Orthorhombic MnInSi from first principles

MnInSi was modelled from MnGaAl (P42/mmc) by replacing Ga by In, then replacing Al by Si.

We optimised the atoms and lattice with plane-wave PBEsol, keeping the symmetry. For comparison we relaxed it with the hybrid HSE06, the machine-learned potential PET-OMat-S and r2SCAN.

Computing times, on virtual CPUs of a shared AMD EPYC server
Method | k-points | One run
PBEsol | 7×6×4 | 84 s on 1 CPU
r2SCAN | 7×6×4 | 70 s on 2 CPUs
HSE06 | 7×6×4 | 52 s on 12 CPUs
PET-OMat-S | n/a | under 1 s on 1 CPU
PBEsol+DMFT (w2dynamics) | 8×8×6 | not given
One run is the wall time to compute the 12-atom cell from scratch, at fixed geometry with those k-points, plus any analysis of its bands, orbitals and charges, which differs between methods. DMFT's k-points and times are for primitive cells, which can have fewer atoms, and one run covers its bands and all the iterations of its loop.

To within 0.02 Å, the relaxed crystal has the higher symmetry P42/mmc. A machine-learned potential finds that this structure, once disturbed, distorts and gains at least 69 meV per atom. In a test of crystals so near a higher symmetry, about one in twenty had stopped over 1 meV per atom short of its minimum. The formation energy's elemental references include antiferromagnetic fcc Mn. HSE06 tends to make a metal's bands too wide and its moments too large, so a GGA is often nearer to measurement. The density of states is a broadened average over interpolated bands, and can be 20% or more from the value at the Fermi level itself. Bulk MnInSi was computed with one antiparallel order, which can lower its symmetry. At its relaxed geometry under PBEsol, the parallel order ends within 15 meV per magnetic atom, so the true order is left open.

The crystal is orthorhombic (Pmmm). Its 12-atom cell in POSCAR format:
MnInSi
1.0
-4.273 0 0
0 0 -5.4809
0 -8.519 0
Si Mn In
4 4 4
Direct
0 0.5 0.75
0.5 0 0
0 0.5 0.25
0.5 0 0.5
0 0.7492 0
0 0.2508 0
0 0.7492 0.5
0 0.2508 0.5
0 0 0.75
0.5 0.5 0
0 0 0.25
0.5 0.5 0.5

Formation energy (eV/atom): PBEsol gives 0.143, HSE06 gives 0.291, PET-OMat-S gives 0.148, r2SCAN gives 0.157
Volume per atom (Å³): PBEsol gives 16.63, HSE06 gives 20.12, PET-OMat-S gives 17.89, r2SCAN gives 18.36
Density of states within 0.4 eV of E_F (states/eV per atom): PBEsol gives 0.73, HSE06 gives 0.37, r2SCAN gives 0.49

It has no band gap in PBEsol, and the states at the Fermi level are mainly Mn d. It has none in HSE06 either. Dynamical mean-field theory (PBEsol+DMFT in w2dynamics; U = 6 eV and J = 0.76 eV on Mn d) describes the paramagnet at 600 K. Such results depend on U and J. The paramagnet is a metal whose quasiparticles are damped, so its mass enhancement is rough. It has a mass enhancement of 2.9 and unscreened d moments of up to 1.3 μB.

At 0 K, PBEsol finds it unstable against strain. In PBEsol it is unstable against its elements.